Relaxed structures: Co2NiSi6

The amount of Ge in Co2NiSi6 was varied, by putting it in place of one Si atom (next to 3 Co, 1 Ni and 6 Si) in cells of 36 and 9 atoms. In each cell the atoms and the lattice relaxed.

Ge substituting for Si (next to 3 Co, 1 Ni and 6 Si) in Co2NiSi6 (P-3m1), 4.17% Ge, relaxed in LDA (VASP):
{"group": "P3m1", "cell": {"a": 7.494, "c": 9.236}, "sites": [["Co", "1b", "1/3", "2/3", 0.6681], ["Co", "1c", "2/3", "1/3", 0.3314], ["Co", "3d", 0.1668, 0.3335, 0.3323], ["Co", "3d", 0.3376, 0.1688, 0.6665], ["Ge", "1a", 0, 0, 0.7467], ["Ni", "1a", 0, 0, 0.0038], ["Ni", "3d", 0.0006, 0.5003, 0.0003], ["Si", "1a", 0, 0, 0.2557], ["Si", "1b", "1/3", "2/3", 0.4183], ["Si", "1b", "1/3", "2/3", 0.9124], ["Si", "1c", "2/3", "1/3", 0.0878], ["Si", "1c", "2/3", "1/3", 0.5798], ["Si", "3d", 0.0001, 0.5, 0.2545], ["Si", "3d", 0.0001, 0.5001, 0.7455], ["Si", "3d", 0.1669, 0.3337, 0.0881], ["Si", "3d", 0.1681, 0.3361, 0.5797], ["Si", "3d", 0.3337, 0.1668, 0.4183], ["Si", "3d", 0.3363, 0.1681, 0.9135]]}

Ge substituting for Si (next to 3 Co, 1 Ni and 6 Si) in Co2NiSi6 (P-3m1), 16.7% Ge, relaxed in LDA (VASP):
9
Lattice="1.8837 -3.2627 0 1.8837 3.2627 0 0 0 9.3003" pbc="T T T"
Ni 0 0 0.045
Si 1.884 1.088 0.828
Si 0 0 2.377
Co 1.884 1.088 3.079
Si 1.884 -1.088 3.875
Si 1.884 1.088 5.35
Co 1.884 -1.088 6.173
Ge 0 0 6.949
Si 1.884 -1.088 8.525
